Relaxed structures: DyCuAs2

Films of DyCuAs2 with (100) faces were cut to different thicknesses. Each has the bulk's composition, and bare surfaces. The in-plane lattice was held at the bulk's, and all atoms relaxed.

DyCuAs2 (P4/nmm), spin-polarized, relaxed in PBEsol (VASP):
{"group": "P4/nmm", "origin": 2, "cell": {"a": 3.862, "c": 9.684}, "sites": [["As", "2b", 0.25, 0.75, 0.5], ["As", "2c", 0.25, 0.25, 0.1591], ["Cu", "2a", 0.25, 0.75, 0], ["Dy", "2c", 0.25, 0.25, 0.7369]]}

DyCuAs2 (P4/nmm), spin-polarized, relaxed in LDA+U (our DFT code):
{"group": "P4/nmm", "origin": 2, "cell": {"a": 3.823, "c": 9.545}, "sites": [["As", "2b", 0.25, 0.75, 0.5], ["As", "2c", 0.25, 0.25, 0.1598], ["Cu", "2a", 0.25, 0.75, 0], ["Dy", "2c", 0.25, 0.25, 0.7379]]}

DyCuAs2 (P4/nmm), spin-polarized, relaxed in r2SCAN (VASP):
{"group": "P4/nmm", "origin": 2, "cell": {"a": 3.881, "c": 9.952}, "sites": [["As", "2b", 0.25, 0.75, 0.5], ["As", "2c", 0.25, 0.25, 0.1559], ["Cu", "2a", 0.25, 0.75, 0], ["Dy", "2c", 0.25, 0.25, 0.7351]]}

The (100) surface of DyCuAs2 (P4/nmm), 3.9 Å film, spin-polarized, relaxed in PBEsol (VASP):
8
Lattice="3.8761 0 0 0 9.5755 0 0 0 14.9285" pbc="T T F"
As 0 0.505 5.76
As 1.938 5.213 6.736
Cu 1.938 9.114 6.746
Dy 1.938 2.384 6.852
Dy 0 7.192 8.077
Cu 0 0.461 8.183
As 0 4.362 8.192
As 1.938 9.07 9.169
